Relaxed structures: FeCoB

In FeCoB, a fraction x of the Fe atoms was replaced by Mn. Every composition used one cell of 12 atoms with 4 of these sites, and the atoms and the lattice relaxed.

MnFeCo2B2 (Fmm2), spin-polarized, relaxed in PBEsol:
{"group": "Fmm2", "cell": {"a": 4.107, "b": 7.173, "c": 6.925}, "sites": [["B", "8b", 0.25, 0.25, 0.249], ["Co", "8c", 0, 0.1636, 0.5005], ["Fe", "4a", 0, 0, 0.1644], ["Mn", "4a", 0, 0, 0.8366]]}

MnCoB (Fmmm), spin-polarized, relaxed in PBEsol:
{"group": "Fmmm", "cell": {"a": 4.123, "b": 6.956, "c": 7.144}, "sites": [["B", "8f", 0.25, 0.25, 0.25], ["Co", "8i", 0, 0, 0.3345], ["Mn", "8h", 0, 0.1611, 0]]}
